Hexagonal Pb5HgS6 from first principles

This crystal was modelled from Cd5HgSe6 (P3m1; itself made from CdSe by substitution) by replacing Se by S, then replacing Cd by Pb.

We optimised the atoms and lattice with plane-wave PBEsol in our DFT code, keeping the symmetry. We then ran the hybrid HSE06@PBE (GPAW) on the result. For comparison we relaxed it with r2SCAN+SOC (our DFT code) and the machine-learned potential PET-OMat-S.

Computing times, on virtual CPUs of a shared Intel Xeon (Granite Rapids) server
Method | k-points | One run
PBEsol (our DFT code) | 7×7×1 | 87 s on 1 CPU
r2SCAN+SOC (our DFT code) | 7×7×1 | 92 s on 8 CPUs
HSE06@PBE (GPAW) | 4×4×1 | not given
PET-OMat-S | n/a | under 1 s on 1 CPU
One run is the wall time to compute the 12-atom cell from scratch, at fixed geometry with those k-points, plus any analysis of its bands, orbitals and charges, which differs between methods.

The cell's proportions changed by 39% as it relaxed. A machine-learned potential finds that this structure, once disturbed, distorts and gains at least 77 meV per atom. The formation energy's elemental references include the S8 molecule.

data_Pb5HgS6
_symmetry_space_group_name_H-M 'P-6m2'
_symmetry_Int_Tables_number 187
_cell_length_a 4.92
_cell_length_b 4.92
_cell_length_c 17.309
_cell_angle_alpha 90
_cell_angle_beta 90
_cell_angle_gamma 120
loop_
_atom_site_label
_atom_site_fract_x
_atom_site_fract_y
_atom_site_fract_z
S1 0 0 0
S2 0.6667 0.3333 0.1682
S3 0 0 0.3474
S4 0.6667 0.3333 0.5
Pb1 0 0 0.1695
Pb2 0.6667 0.3333 0
Pb3 0.6667 0.3333 0.3405
Hg1 0 0 0.5

Hg has 5 S at 2.64 to 2.84 Å; Pb has 5 S at 2.76 to 3.08 Å.

Property | Method and value
Band gap (eV) | PBEsol gives 0.17, HSE06@PBE gives 0.63
Formation energy (eV/atom) | PBEsol gives −0.377, PET-OMat-S gives −0.373
Volume per atom (Å³) | PBEsol gives 30.24, r2SCAN+SOC gives 31.13, PET-OMat-S gives 32.00

At 0 K, PET-OMat-S finds almost no stiffness against one strain.